Crystal record: TaSi3CGe3 (Pmm2)

TaSi3CGe3 was built from SnSi3CGe3 (Pmm2; itself made from SiGe by substitution) by replacing Sn by Ta.

Method
Structure relaxed by PBEsol in the program GPAW.

Computing times, on virtual CPUs of a shared server
Method | k-points | One run
PBEsol (GPAW) | 10×5×7 | 3.9 min on 2 CPUs
One run is the wall time to compute the 8-atom cell from scratch, at fixed geometry with those k-points, plus any analysis of its bands, orbitals and charges, which differs between methods.

An atom moved by 1.9 Å as the cell relaxed, so its bonds may not be those that it was built with. A machine-learned potential finds that this structure, once disturbed, distorts and gains at least 102 meV per atom. The density of states is a broadened average over interpolated bands, and can be 20% or more from the value at the Fermi level itself. The formation energy's elemental references include diamond-cubic C.

Properties
Property | PBEsol
Formation energy (eV/atom) | 0.245
Volume per atom (Å³) | 15.56
Density of states at E_F (states/eV per atom) | 0.26

It has no band gap in PBEsol. The tight-binding model GFN1-xTB disagrees on the density of states at E_F, giving 0.58 states/eV per atom. The machine-learned potential MACE-MPA-0 has no result, as it relaxes the parent to another structure.

Stability
In PBEsol it is unstable against its elements.

Structure
The crystal is orthorhombic (Pmm2). Its primitive cell in extended XYZ format, in Å:
8
Lattice="3.3388 0 0 0 7.8468 0 0 0 4.7515" pbc="T T T"
C 0 0 3.187
Si 0 5.996 3.822
Si 0 1.851 3.822
Si 1.669 0 2.223
Ge 1.669 5.875 0.95
Ge 0 3.923 0.923
Ge 1.669 1.972 0.95
Ta 1.669 3.923 3.129